Crystal record: SrAgZn (P4/nmm)

This crystal was modelled from SrPtZn (P4/nmm) by replacing Pt by Ag.

Method
r2SCAN: meta-GGA DFT, gave the structure
PBEsol: plane-wave DFT, relaxed for itself

Computing times, on virtual CPUs of a shared Intel Xeon server
Method | k-points | One run
r2SCAN | 9×9×6 | 1.7 min on 1 CPU
PBEsol | 9×9×6 | 54 s on 1 CPU
r2SCAN+rVV10 | 9×9×6 | 2.5 min on 1 CPU
HSE06 | 7×7×5 | 2.6 min on 4 CPUs
One run is the wall time to compute the 6-atom cell from scratch, at fixed geometry with those k-points, plus any analysis of its bands, orbitals and charges, which differs between methods.

The plasma energy is the unscreened one, from the bands' slopes on the Fermi surface, which was sampled on a fine grid of its own, and not on the k-mesh. It is not the plasmon's energy, which is shifted by transitions between bands. Among metals that have been measured, Drude fits to optical data mostly come within 10% of such values for simple and noble metals. They are up to about 40% lower for transition metals and their compounds, and lower still for strongly correlated ones. The mean over directions is a root mean square, and can be far from the value in any one direction: here the values in the basal plane and along c differ by a factor of up to 1.9. The product ρλ of resistivity and mean free path follows from the Fermi surface alone, which was sampled on a fine grid of its own, and not on the k-mesh. It assumes one mean free path λ for all electrons, and gives neither ρ nor λ by itself. The smaller it is, the less resistivity a thin film's or wire's surfaces add. As a guide to real films it is rough: among metals that have been measured, fits to resistivity against thickness match it for some, and are larger for most, at times tenfold. The mean over directions is a harmonic one, and can be far from the value in any one direction: here the values in the basal plane and along c differ by a factor of up to 3.1.

Structure
The crystal is tetragonal (P4/nmm). Its primitive cell in JSON:
{"lattice_angstrom": [[4.5787, 0.0, 0.0], [0.0, 4.5787, 0.0], [0.0, 0.0, 7.3904]], "species": ["Zn", "Zn", "Sr", "Sr", "Ag", "Ag"], "fractional": [[0.0, 0.0, 0.0], [0.5, 0.5, 0.0], [0.5, 0.0, 0.3246], [0.0, 0.5, 0.6754], [0.5, 0.0, 0.8084], [0.0, 0.5, 0.1916]]}

Properties
Formation energy (eV/atom): r2SCAN gives −0.220, PBEsol gives −0.215
Volume per atom (Å³): r2SCAN gives 25.82, PBEsol gives 24.86
Drude plasma energy (mean over directions), in eV: r2SCAN gives 4.79, PBEsol gives 4.71
Resistivity times mean free path, ρλ (mean over directions), in 10⁻¹⁶ Ω m²: r2SCAN gives 15.2, PBEsol gives 15.3

It has no band gap in r2SCAN. It has none in HSE06 either.

Stability
At 0 K, PBEsol finds an imaginary vibration in a supercell of 108 atoms, which may only come from too few k-points.